Lu3SbO3 (C2/m)

This crystal was built from Gd3SbO3 (C2/m) by replacing Gd by Lu.

The geometry is from PBEsol (our DFT code, 420 eV cutoff) under symmetry constraints. Single-point runs followed with the hybrid HSE06 (our DFT code) and r2SCAN (VASP). Values from the machine-learned potential SevenNet-l3i5 follow a separate relaxation.

Computing times, on virtual CPUs of a shared AMD EPYC server
Method | k-points | One run
PBEsol (our DFT code) | 8×8×8 | 2.4 min on 4 CPUs
r2SCAN (VASP) | 8×8×8 | not given
r2SCAN-L (VASP) | 8×8×8 | not given
HISS (our DFT code) | 5×5×5 | 94 s on 8 CPUs
HSE06 (our DFT code) | 5×5×5 | 79 s on 8 CPUs
SevenNet-l3i5 | n/a | under 1 s on 1 CPU
One run is the wall time to compute the 14-atom cell from scratch, at fixed geometry with those k-points, plus any analysis of its bands, orbitals and charges, which differs between methods.

Spin-orbit coupling is left out of the properties listed below, though the crystal holds Sb.

The crystal is monoclinic (C2/m). Its primitive cell in POSCAR format:
Lu3SbO3
1.0
0 -3.7402 0
-6.3397 1.8701 -0.0021
-0.9459 1.8701 -10.0171
O Sb Lu
6 2 6
Direct
0.9373 0.0655 0.8091
0.0627 0.9345 0.1909
0.6891 0.9698 0.4085
0.3109 0.0302 0.5915
0.6629 0.312 0.0138
0.3371 0.688 0.9862
0.6177 0.556 0.6793
0.3823 0.444 0.3207
0.8804 0.2028 0.558
0.1196 0.7972 0.442
0.8711 0.6422 0.0999
0.1289 0.3578 0.9001
0.657 0.1076 0.2065
0.343 0.8924 0.7935

At 0 K, PBEsol finds no imaginary vibration at the zone centre.

Property | Method and value
Band gap (eV) | PBEsol gives 0.14, HSE06 gives 0.69, r2SCAN gives 0.41
Formation energy (eV/atom) | PBEsol gives −2.843, SevenNet-l3i5 gives −2.883
Volume per atom (Å³) | PBEsol gives 16.97, SevenNet-l3i5 gives 17.50
Bulk modulus (GPa) | SevenNet-l3i5 gives 87
Harmonic-mean hole mass (m_e) | r2SCAN gives 0.30
Highest TO phonon at Γ (cm⁻¹) | PBEsol gives 559, SevenNet-l3i5 gives 488